Crystal record: Sr3HfMn2O9 (P-3m1)

The starting structure is that of Ba3TiFe2O9 (P-3m1), with Fe replaced by Mn, Ti replaced by Hf, and Ba replaced by Sr.

Method
VASP relaxed the atoms and the lattice in PBE+U, with PBE PAW potentials (O, Mn_pv, Sr_sv, Hf_pv), a 520 eV cutoff, Gaussian smearing of 0.05 eV, U = 3.9 eV on Mn d and 5×5×2 k-points along the computed cell's own vectors. r2SCAN was run once at that geometry, with no U, from the same starting spins. The spins are collinear and spin–orbit coupling is left out, so no moment has an orbital part. An atom's moment is the part within a sphere round it, so the atoms' moments needn't add up to the cell's. In a test, such moments on V to Ni lay typically 0.2 to 0.4 μB from measured ordered moments. In a test, a search of spin orders like the one below ended with antiparallel spins for three in four known antiferromagnets, and with parallel ones for seven in eight ferromagnets.

Computing times, on virtual CPUs of a shared server
Method | k-points | Work | Runs | Total CPU time
PBE+U (VASP) | 5×5×2 | 1 cell of 30 atoms, relaxed | 7 | 4.9 h
r2SCAN (VASP) | 5×5×2 | 1 cell of 30 atoms, fixed geometry | 1 | 69 min
A total includes any relaxation, mostly from another method's geometry, and further runs for band edges, spin states, other properties or references, whose cells and meshes can differ.

A machine-learned potential finds that the relaxed structure, once disturbed, distorts and gains about 9 meV per atom or more. The PBE+U formation energy is against the pure elements, each relaxed by the same method but with no U on Mn. It includes the fitted corrections of Wang et al. (2021) that the Materials Project uses: −0.687 eV for each O and −1.668 eV for each Mn. In a test on known compounds, such values lay typically 0.05 eV per atom from measured enthalpies, and over 0.18 in one case of ten. It doesn't show whether the crystal is stable against other compounds.

Results
Property | Method and value
Net spin moment of the 30-atom cell | PBE+U gives 0.00 μB, r2SCAN gives 0.00 μB
Formation energy | PBE+U gives −2.873 eV/atom
Volume | PBE+U gives 12.71 Å³ per atom

In PBE+U the state given has antiparallel spins that cancel, and a gap at the computed k-points. Its spins started with sizes of 5 μB on Mn. The crystal was first relaxed from a start with parallel spins, and two other patterns of signs were then tried at that geometry. The lower lay 11 meV per atom of Mn below the first state, so it was relaxed in its turn and is the one given. The first had parallel spins, with a net moment of 12.00 μB for this cell. An order that wasn't tried may lie lower. The relaxation kept the symmetry of the atoms and their starting spins. Any distortions of under 0.02 Å were then averaged out.

Structure
The crystal is trigonal (P-3m1). Its 30-atom cell in fractional coordinates:
a, b, c = 5.609, 5.609, 13.996 Å; α, β, γ = 90°, 90°, 120°
O 0.6808 0.8404 0.4211
O 0.1596 0.8404 0.4211
O 0.1596 0.3192 0.4211
O 0.3192 0.1596 0.5789
O 0.8404 0.1596 0.5789
O 0.8404 0.6808 0.5789
O 0.3271 0.1636 0.9209
O 0.8364 0.1636 0.9209
O 0.8364 0.6729 0.9209
O 0.6729 0.8364 0.0791
O 0.1636 0.8364 0.0791
O 0.1636 0.3271 0.0791
O 0.0215 0.5108 0.2392
O 0.4892 0.5108 0.2392
O 0.4892 0.9785 0.2392
O 0.9785 0.4892 0.7608
O 0.5108 0.4892 0.7608
O 0.5108 0.0215 0.7608
Mn 0.3333 0.6667 0.1504
Mn 0.6667 0.3333 0.8496
Mn 0 0 0.5
Mn 0 0 0
Sr 0.6667 0.3333 0.4066
Sr 0.3333 0.6667 0.5934
Sr 0.3333 0.6667 0.9106
Sr 0.6667 0.3333 0.0894
Sr 0 0 0.2316
Sr 0 0 0.7684
Hf 0.6667 0.3333 0.657
Hf 0.3333 0.6667 0.343

Spin moments in μB, in the same order of atoms:
PBE+U: 0.01 0.01 0.01 0.01 0.01 0.01 0.02 0.02 0.02 0.02 0.02 0.02 −0.04 −0.04 −0.04 −0.04 −0.04 −0.04 3.03 3.03 −3.00 −2.99 −0.01 −0.01 0.00 0.00 0.00 0.00 0.02 0.02
r2SCAN: −0.01 −0.01 −0.01 −0.01 −0.01 −0.01 0.03 0.03 0.03 0.03 0.03 0.03 −0.01 −0.01 −0.01 −0.01 −0.01 −0.01 2.79 2.79 −2.81 −2.74 0.00 0.00 0.00 0.00 0.00 0.00 0.01 0.01